Computed properties of Ba2As2O7 (C2/m)

The starting structure is a calculated one from the Alexandria database (agm002175446).

Structure relaxed by r2SCAN in the program VASP. Relaxed separately: the hybrid HSE06 (VASP), PBEsol (VASP) and the machine-learned potential MACE-MPA-0.

Computing times, on virtual CPUs of a shared Intel Xeon server
Method | k-points | One run
r2SCAN (VASP) | 4×4×5 | not given
r2SCAN (GPAW) | 4×4×5 | 4.6 min on 6 CPUs
PBEsol (VASP) | 4×4×5 | not given
revTPSS (VASP) | 4×4×5 | not given
HSE06 (VASP) | 2×2×3 | not given
MACE-MPA-0 | n/a | under 1 s on 1 CPU
One run is the wall time to compute the 11-atom cell from scratch, at fixed geometry with those k-points, plus any analysis of its bands, orbitals and charges, which differs between methods. Semilocal runs correct the energies, forces and stresses of HSE06 (VASP) for a coarse k-mesh, and a single run's time leaves them out.

A machine-learned potential finds that this structure, once disturbed, distorts and gains at least 17 meV per atom. The HSE06 k-mesh is coarse, which can put its gap about 0.1 eV off.

The crystal is monoclinic (C2/m). Its primitive cell in POSCAR format:
Ba2As2O7
1.0
3.8668 -5.1939 0.0048
3.8668 5.1939 0.0048
-0.847 0 5.047
O As Ba
7 2 2
Direct
0 0 0.5
0.3511 0.3511 0.7135
0.6489 0.6489 0.2865
0.0951 0.3659 0.2491
0.9049 0.6341 0.7509
0.6341 0.9049 0.7509
0.3659 0.0951 0.2491
0.2144 0.2144 0.4232
0.7856 0.7856 0.5768
0.6982 0.3018 0
0.3018 0.6982 0

Ba has 6 O at 2.65 to 2.70 Å; As has 4 O at 1.68 to 1.77 Å.

Property | r2SCAN | HSE06 | PBEsol | MACE-MPA-0
Band gap (eV) | 4.21 | 5.50 | 3.41 | n/a
Formation energy (eV/atom) | −2.234 | −2.143 | −2.088 | −2.164
Volume per atom (Å³) | 18.43 | 18.51 | 18.26 | 19.19
Harmonic-mean electron mass (m_e) | 0.520 | n/a | 0.536 | n/a
Harmonic-mean hole mass (m_e) | 3.20 | n/a | n/a | n/a

In r2SCAN the gap is indirect; the valence edge is mainly O p; the conduction edge is mainly O p, As s and O s. HLE17 in the program VASP has no result, as it failed a test of convergence.

At 0 K, MACE-MPA-0 finds it unstable, with imaginary vibration at the zone centre (down to 55i cm⁻¹).